Relaxed structures: CaMg5Sn6

The outermost plane of Mg on both faces of a (010) film of CaMg5Sn6 was replaced by Li, Zn or Ag. The film has 24 atoms in its cell. They relaxed, at the in-plane lattice that an earlier step gave it.

A (010) film of CaMg5Sn6, about 14 Å thick ({110} on the underlying tetragonal axes), relaxed in PBEsol:
24
Lattice="8.6121 -0.0337 0 -0.0324 4.6002 0 0 0 25.0493" pbc="T T F"
Mg 0 0 6.523
Mg 4.306 -0.017 6.589
Sn 2.085 2.285 6.597
Sn 6.495 2.282 6.597
Sn 6.539 -0.019 8.849
Sn 2.041 4.585 8.849
Mg -0.016 2.3 8.941
Ca 4.29 2.283 9.021
Mg 0 0 11.242
Mg 4.306 -0.017 11.428
Sn 2.116 2.29 11.421
Sn 6.464 2.276 11.421
Sn 2.174 -0.007 13.628
Mg -0.016 2.3 13.621
Sn 6.406 4.574 13.628
Mg 4.29 2.283 13.807
Ca 0 0 16.028
Mg 4.306 -0.017 16.108
Sn 2.217 2.298 16.2
Sn 6.363 2.268 16.2
Sn 2.205 -0.002 18.452
Mg -0.016 2.3 18.46
Mg 4.29 2.283 18.526
Sn 6.375 4.568 18.452

A (010) film of CaMg5Sn6, about 14 Å thick ({110} on the underlying tetragonal axes), relaxed in r2SCAN:
24
Lattice="8.6121 -0.0337 0 -0.0324 4.6002 0 0 0 25.0493" pbc="T T F"
Mg 0 0 6.444
Mg 4.306 -0.017 6.532
Sn 2.093 2.282 6.488
Sn 6.487 2.285 6.488
Sn 6.544 -0.018 8.753
Sn 2.036 4.585 8.753
Mg -0.016 2.3 8.869
Ca 4.29 2.283 8.992
Mg 0 0 11.191
Sn 2.117 2.29 11.415
Sn 6.462 2.277 11.415
Mg 4.306 -0.017 11.455
Sn 2.173 -0.006 13.635
Mg -0.016 2.3 13.594
Sn 6.407 4.573 13.635
Mg 4.29 2.283 13.859
Ca 0 0 16.057
Mg 4.306 -0.017 16.18
Sn 2.222 2.298 16.296
Sn 6.358 2.268 16.296
Mg -0.016 2.3 18.517
Sn 2.197 0.001 18.561
Mg 4.29 2.283 18.606
Sn 6.383 4.565 18.561

A (010) film of CaMg5Sn6, about 14 Å thick ({110} on the underlying tetragonal axes), with Li for the outermost Mg, relaxed in PBEsol:
24
Lattice="8.6121 -0.0337 0 -0.0324 4.6002 0 0 0 25.0006" pbc="T T F"
Li 0 0 6.565
Li 4.306 -0.017 6.583
Sn 2.024 2.289 6.714
Sn 6.555 2.277 6.714
Sn 6.511 -0.02 8.738
Sn 2.069 4.586 8.738
Mg -0.016 2.3 8.948
Ca 4.29 2.283 9.026
Mg 0 0 11.148
Mg 4.306 -0.017 11.383
Sn 2.137 2.292 11.439
Sn 6.443 2.275 11.439
Sn 2.153 -0.009 13.561
Sn 6.459 -0.025 13.561
Mg -0.016 2.3 13.618
Mg 4.29 2.283 13.852
Ca 0 0 15.974
Mg 4.306 -0.017 16.053
Sn 2.189 2.297 16.262
Sn 6.391 2.269 16.262
Sn 2.266 -0.006 18.287
Sn 6.314 4.572 18.287
Li -0.016 2.3 18.417
Li 4.29 2.283 18.435

A (010) film of CaMg5Sn6, about 14 Å thick ({110} on the underlying tetragonal axes), with Li for the outermost Mg, relaxed in r2SCAN:
24
Lattice="8.6121 -0.0337 0 -0.0324 4.6002 0 0 0 25.0006" pbc="T T F"
Li 0 0 6.46
Li 4.306 -0.017 6.507
Sn 2.029 2.288 6.644
Sn 6.551 2.279 6.644
Sn 6.518 -0.019 8.661
Sn 2.061 4.586 8.661
Mg -0.016 2.3 8.89
Ca 4.29 2.283 9
Mg 0 0 11.094
Mg 4.306 -0.017 11.398
Sn 2.143 2.292 11.446
Sn 6.437 2.275 11.446
Sn 2.147 -0.008 13.554
Sn 6.465 -0.025 13.554
Mg -0.016 2.3 13.603
Mg 4.29 2.283 13.907
Ca 0 0 16.001
Mg 4.306 -0.017 16.111
Sn 2.196 2.298 16.339
Sn 6.384 2.269 16.339
Sn 2.261 -0.005 18.357
Sn 6.319 4.571 18.357
Li -0.016 2.3 18.494
Li 4.29 2.283 18.541

A (010) film of CaMg5Sn6, about 14 Å thick ({110} on the underlying tetragonal axes), with Zn for the outermost Mg, relaxed in PBEsol:
24
Lattice="8.6121 -0.0337 0 -0.0324 4.6002 0 0 0 25.0006" pbc="T T F"
Sn 1.79 2.295 6.579
Sn 6.789 2.272 6.579
Zn 0 0 6.825
Zn 4.306 -0.017 6.817
Ca 4.29 2.283 8.832
Sn 6.555 -0.022 8.883
Sn 2.025 4.588 8.883
Mg -0.016 2.3 9.093
Mg 0 0 11.278
Mg 4.306 -0.017 11.333
Sn 2.125 2.291 11.394
Sn 6.454 2.276 11.394
Sn 2.164 -0.008 13.607
Sn 6.415 4.574 13.607
Mg -0.016 2.3 13.667
Mg 4.29 2.283 13.723
Mg 4.306 -0.017 15.907
Sn 2.232 2.295 16.118
Sn 6.347 2.271 16.118
Ca 0 0 16.169
Zn -0.016 2.3 18.183
Zn 4.29 2.283 18.175
Sn 6.113 -0.022 18.422
Sn 2.467 4.589 18.422

A (010) film of CaMg5Sn6, about 14 Å thick ({110} on the underlying tetragonal axes), with Zn for the outermost Mg, relaxed in r2SCAN:
24
Lattice="8.6121 -0.0337 0 -0.0324 4.6002 0 0 0 25.0006" pbc="T T F"
Sn 1.784 2.294 6.517
Sn 6.796 2.273 6.517
Zn 0 0 6.766
Zn 4.306 -0.017 6.755
Sn 6.562 -0.021 8.842
Ca 4.29 2.283 8.795
Sn 2.018 4.588 8.842
Mg -0.016 2.3 9.06
Mg 0 0 11.259
Mg 4.306 -0.017 11.342
Sn 2.122 2.291 11.389
Sn 6.458 2.276 11.389
Sn 2.168 -0.007 13.612
Sn 6.412 4.574 13.612
Mg -0.016 2.3 13.659
Mg 4.29 2.283 13.741
Mg 4.306 -0.017 15.941
Ca 0 0 16.206
Sn 2.239 2.296 16.159
Sn 6.34 2.271 16.159
Zn -0.016 2.3 18.246
Zn 4.29 2.283 18.234
Sn 6.106 -0.023 18.484
Sn 2.473 4.589 18.484

A (010) film of CaMg5Sn6, about 14 Å thick ({110} on the underlying tetragonal axes), with Ag for the outermost Mg, relaxed in PBEsol:
24
Lattice="8.6121 -0.0337 0 -0.0324 4.6002 0 0 0 25.0006" pbc="T T F"
Sn 2.014 2.296 6.544
Sn 6.566 2.27 6.544
Ag 0 0 6.845
Ag 4.306 -0.017 6.862
Sn 6.51 -0.02 8.783
Sn 2.07 4.586 8.783
Mg -0.016 2.3 8.883
Ca 4.29 2.283 8.96
Mg 0 0 11.2
Mg 4.306 -0.017 11.373
Sn 2.122 2.292 11.411
Sn 6.458 2.274 11.411
Sn 6.444 -0.025 13.589
Mg -0.016 2.3 13.628
Sn 2.136 4.591 13.589
Mg 4.29 2.283 13.801
Ca 0 0 16.041
Mg 4.306 -0.017 16.117
Sn 2.187 2.297 16.217
Sn 6.392 2.27 16.217
Ag -0.016 2.3 18.138
Ag 4.29 2.283 18.155
Sn 6.336 -0.021 18.456
Sn 2.243 4.587 18.456

A (010) film of CaMg5Sn6, about 14 Å thick ({110} on the underlying tetragonal axes), with Ag for the outermost Mg, relaxed in r2SCAN:
24
Lattice="8.6121 -0.0337 0 -0.0324 4.6002 0 0 0 25.0006" pbc="T T F"
Sn 2.02 2.298 6.48
Sn 6.559 2.269 6.48
Ag 0 0 6.705
Ag 4.306 -0.017 6.762
Sn 6.526 -0.021 8.712
Sn 2.054 4.587 8.712
Mg -0.016 2.3 8.831
Ca 4.29 2.283 8.931
Mg 0 0 11.154
Mg 4.306 -0.017 11.383
Sn 2.13 2.293 11.421
Sn 6.45 2.274 11.421
Sn 6.452 -0.024 13.58
Mg -0.016 2.3 13.618
Sn 2.127 4.591 13.58
Mg 4.29 2.283 13.846
Ca 0 0 16.069
Mg 4.306 -0.017 16.17
Sn 2.203 2.296 16.288
Sn 6.376 2.27 16.288
Ag -0.016 2.3 18.239
Ag 4.29 2.283 18.296
Sn 6.343 -0.019 18.52
Sn 2.237 4.586 18.52
